Relaxed structures: ZnSnSb2

Biaxial strain was applied to ZnSnSb2 in the (110) plane. Positive strain is tensile. The atoms and the rest of the lattice relaxed, so that the only stress is the imposed one.

ZnSnSb2 (I-42d), relaxed in optB88-vdW (VASP):
{"group": "I-42d", "cell": {"a": 6.373, "c": 12.823}, "sites": [["Sb", "8d", 0.223, 0.75, 0.125], ["Sn", "4b", 0, 0, 0.5], ["Zn", "4a", 0, 0, 0]]}

ZnSnSb2 (I-42d), relaxed in PBEsol+D3 (SIESTA):
{"group": "I-42d", "cell": {"a": 6.258, "c": 12.674}, "sites": [["Sb", "8d", 0.2231, 0.25, 0.125], ["Sn", "4b", 0, 0, 0.5], ["Zn", "4a", 0, 0, 0]]}

ZnSnSb2 (I-42d), -0.75% biaxial strain in the (110) plane, relaxed in r2SCAN (our DFT code):
{"group": "Fdd2", "cell": {"a": 8.859, "b": 8.968, "c": 12.573}, "sites": [["Sb", "16b", 0.0131, 0.237, 0.3745], ["Sn", "8a", 0, 0, 0.7505], ["Zn", "8a", 0, 0, 0.2504]]}

ZnSnSb2 (I-42d), -0.75% biaxial strain in the (110) plane, relaxed in PBEsol (our DFT code):
{"group": "Fdd2", "cell": {"a": 8.804, "b": 8.92, "c": 12.523}, "sites": [["Sb", "16b", 0.0142, 0.2361, 0.3744], ["Sn", "8a", 0, 0, 0.7506], ["Zn", "8a", 0, 0, 0.2506]]}

ZnSnSb2 (I-42d), -0.75% biaxial strain in the (110) plane, relaxed in GAM (VASP):
{"group": "Fdd2", "cell": {"a": 9.146, "b": 9.25, "c": 12.961}, "sites": [["Sb", "16b", 0.0106, 0.2396, 0.3746], ["Sn", "8a", 0, 0, 0.7505], ["Zn", "8a", 0, 0, 0.2502]]}

ZnSnSb2 (I-42d), -0.75% biaxial strain in the (110) plane, relaxed in optB88-vdW (VASP):
{"group": "Fdd2", "cell": {"a": 8.945, "b": 9.061, "c": 12.727}, "sites": [["Sb", "16b", 0.0137, 0.2635, 0.6256], ["Sn", "8a", 0, 0, 0.7494], ["Zn", "8a", 0, 0, 0.2495]]}

ZnSnSb2 (I-42d), -0.75% biaxial strain in the (110) plane, relaxed in r2SCAN+SOC (our DFT code):
{"group": "Fdd2", "cell": {"a": 8.861, "b": 8.971, "c": 12.583}, "sites": [["Sb", "16b", 0.0132, 0.237, 0.3745], ["Sn", "8a", 0, 0, 0.7506], ["Zn", "8a", 0, 0, 0.2504]]}

ZnSnSb2 (I-42d), -0.75% biaxial strain in the (110) plane, relaxed in HSE06 (our DFT code):
{"group": "Fdd2", "cell": {"a": 8.877, "b": 8.983, "c": 12.592}, "sites": [["Sb", "16b", 0.0114, 0.2389, 0.3745], ["Sn", "8a", 0, 0, 0.7505], ["Zn", "8a", 0, 0, 0.2505]]}

ZnSnSb2 (I-42d), -0.75% biaxial strain in the (110) plane, relaxed in HISS (our DFT code):
{"group": "Fdd2", "cell": {"a": 8.824, "b": 8.929, "c": 12.502}, "sites": [["Sb", "16b", 0.0111, 0.2392, 0.3745], ["Sn", "8a", 0, 0, 0.7505], ["Zn", "8a", 0, 0, 0.2504]]}

ZnSnSb2 (I-42d), +0.75% biaxial strain in the (110) plane, relaxed in r2SCAN (our DFT code):
{"group": "Fdd2", "cell": {"a": 8.887, "b": 8.993, "c": 12.763}, "sites": [["Sb", "16b", 0.013, 0.2628, 0.3754], ["Sn", "8a", 0, 0, 0.4995], ["Zn", "8a", 0, 0, 0.9996]]}

ZnSnSb2 (I-42d), +0.75% biaxial strain in the (110) plane, relaxed in PBEsol (our DFT code):
{"group": "Fdd2", "cell": {"a": 8.824, "b": 8.937, "c": 12.712}, "sites": [["Sb", "16b", 0.0141, 0.2638, 0.3755], ["Sn", "8a", 0, 0, 0.4994], ["Zn", "8a", 0, 0, 0.9995]]}

ZnSnSb2 (I-42d), +0.75% biaxial strain in the (110) plane, relaxed in GAM (VASP):
{"group": "Fdd2", "cell": {"a": 9.176, "b": 9.284, "c": 13.156}, "sites": [["Sb", "16b", 0.0103, 0.2398, 0.1246], ["Sn", "8a", 0, 0, 0.5006], ["Zn", "8a", 0, 0, 0.0002]]}

ZnSnSb2 (I-42d), +0.75% biaxial strain in the (110) plane, relaxed in optB88-vdW (VASP):
{"group": "Fdd2", "cell": {"a": 8.966, "b": 9.08, "c": 12.919}, "sites": [["Sb", "16b", 0.0135, 0.2634, 0.3755], ["Sn", "8a", 0, 0, 0.4994], ["Zn", "8a", 0, 0, 0.9995]]}

ZnSnSb2 (I-42d), +0.75% biaxial strain in the (110) plane, relaxed in r2SCAN+SOC (our DFT code):
{"group": "Fdd2", "cell": {"a": 8.886, "b": 8.995, "c": 12.773}, "sites": [["Sb", "16b", 0.013, 0.2629, 0.3755], ["Sn", "8a", 0, 0, 0.4994], ["Zn", "8a", 0, 0, 0.9996]]}

ZnSnSb2 (I-42d), +0.75% biaxial strain in the (110) plane, relaxed in HSE06 (our DFT code):
{"group": "Fdd2", "cell": {"a": 8.907, "b": 9.011, "c": 12.782}, "sites": [["Sb", "16b", 0.0111, 0.2391, 0.1246], ["Sn", "8a", 0, 0, 0.5004], ["Zn", "8a", 0, 0, 0.0004]]}

ZnSnSb2 (I-42d), +0.75% biaxial strain in the (110) plane, relaxed in HISS (our DFT code):
{"group": "Fdd2", "cell": {"a": 8.854, "b": 8.957, "c": 12.691}, "sites": [["Sb", "16b", 0.0108, 0.2394, 0.1246], ["Sn", "8a", 0, 0, 0.5005], ["Zn", "8a", 0, 0, 0.0004]]}

ZnSnSb2 (I-42d), +1.5% biaxial strain in the (110) plane, relaxed in r2SCAN (our DFT code):
{"group": "Fdd2", "cell": {"a": 8.851, "b": 9.06, "c": 12.858}, "sites": [["Sb", "16b", 0.0129, 0.2374, 0.1241], ["Sn", "8a", 0, 0, 0.501], ["Zn", "8a", 0, 0, 0.0007]]}

ZnSnSb2 (I-42d), +1.5% biaxial strain in the (110) plane, relaxed in PBEsol (our DFT code):
{"group": "Fdd2", "cell": {"a": 8.785, "b": 9.004, "c": 12.807}, "sites": [["Sb", "16b", 0.0141, 0.2364, 0.124], ["Sn", "8a", 0, 0, 0.501], ["Zn", "8a", 0, 0, 0.001]]}

ZnSnSb2 (I-42d), +1.5% biaxial strain in the (110) plane, relaxed in GAM (VASP):
{"group": "Fdd2", "cell": {"a": 9.145, "b": 9.353, "c": 13.254}, "sites": [["Sb", "16b", 0.0102, 0.24, 0.1244], ["Sn", "8a", 0, 0, 0.501], ["Zn", "8a", 0, 0, 0.0003]]}

ZnSnSb2 (I-42d), +1.5% biaxial strain in the (110) plane, relaxed in optB88-vdW (VASP):
{"group": "Fdd2", "cell": {"a": 8.927, "b": 9.148, "c": 13.015}, "sites": [["Sb", "16b", 0.0136, 0.2369, 0.1241], ["Sn", "8a", 0, 0, 0.501], ["Zn", "8a", 0, 0, 0.0009]]}

ZnSnSb2 (I-42d), +1.5% biaxial strain in the (110) plane, relaxed in r2SCAN+SOC (our DFT code):
{"group": "Fdd2", "cell": {"a": 8.849, "b": 9.062, "c": 12.868}, "sites": [["Sb", "16b", 0.013, 0.2627, 0.3759], ["Sn", "8a", 0, 0, 0.499], ["Zn", "8a", 0, 0, 0.9993]]}

ZnSnSb2 (I-42d), +1.5% biaxial strain in the (110) plane, relaxed in HSE06 (our DFT code):
{"group": "Fdd2", "cell": {"a": 8.873, "b": 9.078, "c": 12.877}, "sites": [["Sb", "16b", 0.0111, 0.2604, 0.3756], ["Sn", "8a", 0, 0, 0.4993], ["Zn", "8a", 0, 0, 0.9994]]}

ZnSnSb2 (I-42d), +1.5% biaxial strain in the (110) plane, relaxed in HISS (our DFT code):
{"group": "Fdd2", "cell": {"a": 8.82, "b": 9.024, "c": 12.785}, "sites": [["Sb", "16b", 0.0106, 0.2396, 0.1242], ["Sn", "8a", 0, 0, 0.501], ["Zn", "8a", 0, 0, 0.0006]]}

ZnSnSb2 (I-42d), +1.5% biaxial strain in the (110) plane, relaxed in PBEsol+D3 (SIESTA):
{"group": "Fdd2", "cell": {"a": 8.754, "b": 8.983, "c": 12.865}, "sites": [["Sb", "16b", 0.0137, 0.2631, 0.3761], ["Sn", "8a", 0, 0, 0.4989], ["Zn", "8a", 0, 0, 0.9989]]}

ZnSnSb2 (I-42d), +1.5% biaxial strain in the (110) plane, other dimensions held, relaxed in r2SCAN (our DFT code):
{"group": "Fdd2", "cell": {"a": 8.926, "b": 9.06, "c": 12.858}, "sites": [["Sb", "16b", 0.0127, 0.2375, 0.1244], ["Sn", "8a", 0, 0, 0.5007], ["Zn", "8a", 0, 0, 0.0004]]}

ZnSnSb2 (I-42d), +1.5% biaxial strain in the (110) plane, other dimensions held, relaxed in PBEsol (our DFT code):
{"group": "Fdd2", "cell": {"a": 8.871, "b": 9.004, "c": 12.807}, "sites": [["Sb", "16b", 0.0138, 0.2365, 0.1244], ["Sn", "8a", 0, 0, 0.5006], ["Zn", "8a", 0, 0, 0.0006]]}

ZnSnSb2 (I-42d), +1.5% biaxial strain in the (110) plane, other dimensions held, relaxed in GAM (VASP):
{"group": "Fdd2", "cell": {"a": 9.215, "b": 9.353, "c": 13.254}, "sites": [["Sb", "16b", 0.0099, 0.2402, 0.1246], ["Sn", "8a", 0, 0, 0.5007], ["Zn", "8a", 0, 0, 0.0001]]}

ZnSnSb2 (I-42d), +1.5% biaxial strain in the (110) plane, other dimensions held, relaxed in optB88-vdW (VASP):
{"group": "Fdd2", "cell": {"a": 9.013, "b": 9.148, "c": 13.015}, "sites": [["Sb", "16b", 0.0133, 0.237, 0.1244], ["Sn", "8a", 0, 0, 0.5006], ["Zn", "8a", 0, 0, 0.0005]]}

ZnSnSb2 (I-42d), +1.5% biaxial strain in the (110) plane, other dimensions held, relaxed in r2SCAN+SOC (our DFT code):
{"group": "Fdd2", "cell": {"a": 8.928, "b": 9.062, "c": 12.868}, "sites": [["Sb", "16b", 0.0127, 0.2625, 0.3755], ["Sn", "8a", 0, 0, 0.4993], ["Zn", "8a", 0, 0, 0.9996]]}

ZnSnSb2 (I-42d), +1.5% biaxial strain in the (110) plane, other dimensions held, relaxed in HSE06 (our DFT code):
{"group": "Fdd2", "cell": {"a": 8.944, "b": 9.078, "c": 12.877}, "sites": [["Sb", "16b", 0.0108, 0.2603, 0.3754], ["Sn", "8a", 0, 0, 0.4996], ["Zn", "8a", 0, 0, 0.9997]]}

ZnSnSb2 (I-42d), +1.5% biaxial strain in the (110) plane, other dimensions held, relaxed in HISS (our DFT code):
{"group": "Fdd2", "cell": {"a": 8.891, "b": 9.024, "c": 12.785}, "sites": [["Sb", "16b", 0.0104, 0.2398, 0.1245], ["Sn", "8a", 0, 0, 0.5006], ["Zn", "8a", 0, 0, 0.0004]]}
